Orthorhombic Ni5CuSb2 from first principles

This crystal was derived from Ni5CuSn2 (Amm2; itself made from Ni3Sn by substitution) by replacing Sn by Sb.

Method
Structure relaxed by PBE in the program VASP. Relaxed separately: the machine-learned potential MACE-MPA-0.

Computing times, on virtual CPUs of a shared server
Method | k-points | One run
PBE (VASP) | 9×9×9 | 3.2 min on 2 CPUs
MACE-MPA-0 | n/a | under 1 s on 1 CPU
One run is the wall time to compute the 8-atom cell from scratch, at fixed geometry with those k-points, plus any analysis of its bands, orbitals and charges, which differs between methods.

The density of states is a broadened average over interpolated bands, and can be 20% or more from the value at the Fermi level itself. The properties listed below are for a state with no moment on Ni.

Properties
Property | Method and value
Formation energy (eV/atom) | PBE gives −0.102, MACE-MPA-0 gives −0.106
Volume per atom (Å³) | PBE gives 13.29, MACE-MPA-0 gives 13.18
Bulk modulus (GPa) | MACE-MPA-0 gives 146
Density of states at E_F (states/eV per atom) | PBE gives 0.81

It has no band gap in PBE, and the states at the Fermi level are mainly Ni d.

Stability
At 0 K, MACE-MPA-0 finds no imaginary vibration in a supercell of 64 atoms.

Structure
The crystal is orthorhombic (Amm2). Its primitive cell in POSCAR format:
Ni5CuSb2
1.0
4.2803 0 0
0 2.692 4.6152
0 -2.692 4.6152
Ni Cu Sb
5 1 2
Direct
0.5 0.1585 0.6681
0 0.3335 0.8359
0.5 0.6681 0.1585
0.5 0.1574 0.1574
0 0.8359 0.3335
0 0.8538 0.8538
0.5 0.6612 0.6612
0 0.3317 0.3317